Relaxed structures: MnAu

A uniaxial stress strained MnAu along [001]. Positive strain is tensile. The atoms and the rest of the lattice relaxed, so that the only stress is the imposed one.

MnAu (Pm-3m), -0.5% uniaxial strain along [001], spin-polarized, relaxed in LDA (GPAW):
{"group": "P4/mmm", "cell": {"a": 3.113, "c": 3.089}, "sites": [["Au", "1d", 0.5, 0.5, 0.5], ["Mn", "1a", 0, 0, 0]]}

MnAu (Pm-3m), +0.5% uniaxial strain along [001], spin-polarized, relaxed in LDA (GPAW):
{"group": "P4/mmm", "cell": {"a": 3.097, "c": 3.12}, "sites": [["Au", "1d", 0.5, 0.5, 0.5], ["Mn", "1a", 0, 0, 0]]}

MnAu (Pm-3m), +1% uniaxial strain along [001], spin-polarized, relaxed in LDA (GPAW):
{"group": "P4/mmm", "cell": {"a": 3.09, "c": 3.136}, "sites": [["Au", "1d", 0.5, 0.5, 0.5], ["Mn", "1a", 0, 0, 0]]}

MnAu (Pm-3m), +1% uniaxial strain along [001], other dimensions held, spin-polarized, relaxed in LDA (GPAW):
{"group": "P4/mmm", "cell": {"a": 3.105, "c": 3.136}, "sites": [["Au", "1d", 0.5, 0.5, 0.5], ["Mn", "1a", 0, 0, 0]]}
